Relaxed structures: WN

The amount of Mo in WN was varied, by putting it in place of one W atom in cells of 36, 16 and 8 atoms. In each cell the atoms and the lattice relaxed.

Mo substituting for W in WN (P-6m2), 5.56% Mo, relaxed in PBEsol (Quantum ESPRESSO):
{"group": "R3m", "cell": {"a": 8.54, "c": 17.221}, "sites": [["Mo", "3a", 0, 0, 0.0829], ["N", "9b", 0.1093, 0.5546, 0.6652], ["N", "9b", 0.1093, 0.5547, 0.8349], ["N", "9b", 0.1107, 0.5554, 0.3334], ["N", "9b", 0.1109, 0.5555, 0.4996], ["N", "9b", 0.111, 0.2219, 0.4999], ["N", "9b", 0.111, 0.222, 0.3334], ["W", "3a", 0, 0, 0.2489], ["W", "3a", 0, 0, 0.4163], ["W", "3a", 0, 0, 0.5835], ["W", "3a", 0, 0, 0.7502], ["W", "3a", 0, 0, 0.9174], ["W", "18c", 0.0004, 0.3343, 0.7501], ["W", "18c", 0.0005, 0.3335, 0.2501]]}

Mo substituting for W in WN (P-6m2), 12.5% Mo, relaxed in PBEsol (Quantum ESPRESSO):
{"group": "P-6m2", "cell": {"a": 5.685, "c": 5.747}, "sites": [["Mo", "1a", 0, 0, 0], ["N", "2h", "1/3", "2/3", 0.2482], ["N", "6n", 0.3351, 0.1676, 0.2528], ["W", "1b", 0, 0, 0.5], ["W", "3j", 0.5011, 0.0023, 0], ["W", "3k", 0.5011, 0.0023, 0.5]]}

Mo substituting for W in WN (P-6m2), 25% Mo, relaxed in PBEsol (Quantum ESPRESSO):
8
Lattice="-2.8425 0 -2.8639 2.8425 0 -2.8639 2.8425 -4.9299 0" pbc="T T T"
Mo 2.843 -4.9 -4.296
W 1.422 -2.48 -4.296
N 1.421 -4.1 -2.864
N 4.264 -4.1 -2.864
N 2.843 -1.653 -2.889
N 0 -1.653 -2.839
W 2.843 -4.928 -1.432
W 1.421 -2.48 -1.432
